Relaxed structures: LuNi2

The amount of Sc in LuNi2 was varied, by putting it in place of one Lu atom in cells of 24 and 12 atoms. In each cell the atoms and the lattice relaxed.

LuNi2 (Fd-3m), relaxed in PBE (VASP):
{"group": "Fd-3m", "origin": 2, "cell": {"a": 7.091}, "sites": [["Lu", "8a", 0.125, 0.125, 0.125], ["Ni", "16d", 0, 0, 0.5]]}

Sc substituting for Lu in LuNi2 (Fd-3m), 12.5% Sc, relaxed in PBE (VASP):
{"group": "P-43m", "cell": {"a": 7.071}, "sites": [["Lu", "3c", 0, 0.5, 0.5], ["Lu", "4e", 0.247, 0.247, 0.247], ["Ni", "4e", 0.3749, 0.3749, 0.6251], ["Ni", "12i", 0.1243, 0.1243, 0.6266], ["Sc", "1a", 0, 0, 0]]}

Sc substituting for Lu in LuNi2 (Fd-3m), 25% Sc, relaxed in PBE (VASP):
{"group": "P-4m2", "cell": {"a": 4.981, "c": 7.059}, "sites": [["Lu", "1b", 0.5, 0.5, 0], ["Lu", "2g", 0, 0.5, 0.7443], ["Ni", "4j", 0, 0.2485, 0.1268], ["Ni", "4k", 0.2483, 0.5, 0.3764], ["Sc", "1d", 0, 0, 0.5]]}

Sc substituting for Lu in LuNi2 (Fd-3m), 25% Sc, relaxed in r2SCAN (GPAW):
{"group": "P-4m2", "cell": {"a": 4.927, "c": 6.977}, "sites": [["Lu", "1b", 0.5, 0.5, 0], ["Lu", "2g", 0, 0.5, 0.745], ["Ni", "4j", 0, 0.2487, 0.1266], ["Ni", "4k", 0.2484, 0.5, 0.3763], ["Sc", "1d", 0, 0, 0.5]]}
